Relaxed structures: Sb2Se3

In a sheet of Sb2Se3, every Se atom was replaced by S or Te. Each began in the structure of Sb2Se3, and the atoms and the in-plane lattice relaxed within its symmetry.

A sheet of Sb2Se3, relaxed in r2SCAN (VASP):
10
Lattice="3.9949 0 0 0 10.8786 0 0 0 18.1046" pbc="T T F"
Se 0.999 2.056 6.258
Sb 2.996 0.428 7.266
Se 2.996 5.176 7.282
Sb 0.999 3.767 8.417
Se 0.999 9.315 8.538
Se 2.996 1.564 9.567
Sb 2.996 7.112 9.687
Se 0.999 5.702 10.823
Sb 0.999 10.45 10.839
Se 2.996 8.822 11.847

A sheet of Sb2S3, relaxed in r2SCAN (VASP) (doubtful: the cells may differ in a second way, such as a distortion that only some of them made, so their differences needn't come from the stated change):
10
Lattice="3.7963 0 0 0 9.2896 0 0 0 19.0336" pbc="T T F"
S 0.949 0.869 6.102
Sb 2.847 9.151 7.401
S 2.847 5.314 8.194
Sb 0.949 3.371 8.457
S 2.847 1.541 9.26
S 0.949 7.749 9.774
Sb 2.847 5.918 10.577
S 0.949 3.976 10.839
Sb 0.949 0.139 11.633
S 2.847 8.42 12.932

A sheet of Sb2S3, relaxed in PBEsol (Quantum ESPRESSO) (doubtful: the cells may differ in a second way, such as a distortion that only some of them made, so their differences needn't come from the stated change):
10
Lattice="3.8018 0 0 0 9.0239 0 0 0 19.0336" pbc="T T F"
S 0.95 0.911 6.274
Sb 2.851 8.826 7.513
S 2.851 5.133 8.138
Sb 0.95 3.232 8.502
S 2.851 1.462 9.415
S 0.95 7.562 9.619
Sb 2.851 5.792 10.532
S 0.95 3.891 10.895
Sb 0.95 0.197 11.521
S 2.851 8.112 12.759

A sheet of Sb2Te3, relaxed in r2SCAN (VASP):
10
Lattice="4.2695 0 0 0 10.7327 0 0 0 19.8535" pbc="T T F"
Te 1.067 1.968 6.654
Sb 3.202 0.44 7.948
Te 3.202 5.53 8.019
Sb 1.067 3.803 9.19
Te 1.067 8.926 9.438
Te 3.202 1.806 10.415
Sb 3.202 6.93 10.663
Te 1.067 5.202 11.834
Sb 1.067 10.293 11.905
Te 3.202 8.764 13.2

A sheet of Sb2S3, held on the lattice of Sb2Se3, relaxed in r2SCAN (VASP):
10
Lattice="3.9936 0 0 0 10.8673 0 0 0 18.1046" pbc="T T F"
S 0.998 2.04 6.638
Sb 2.995 0.425 7.372
S 2.995 4.847 7.549
S 0.998 9.489 8.505
Sb 0.998 3.661 8.628
Sb 2.995 7.206 9.476
S 2.995 1.378 9.599
S 0.998 6.02 10.556
Sb 0.998 10.442 10.733
S 2.995 8.827 11.466

A sheet of Sb2S3, held on the lattice of Sb2Se3, relaxed in PBEsol (Quantum ESPRESSO) (doubtful: it relaxed to a cell whose proportions differ from the given one's by over 8%):
10
Lattice="3.971 0 0 0 9.9938 0 0 0 18.1046" pbc="T T F"
S 0.993 1.809 6.428
Sb 2.978 0.31 7.315
S 2.978 4.69 7.433
Sb 0.993 3.426 8.501
S 0.993 8.578 8.605
S 2.978 1.416 9.5
Sb 2.978 6.568 9.603
S 0.993 5.304 10.672
Sb 0.993 9.684 10.789
S 2.978 8.185 11.677
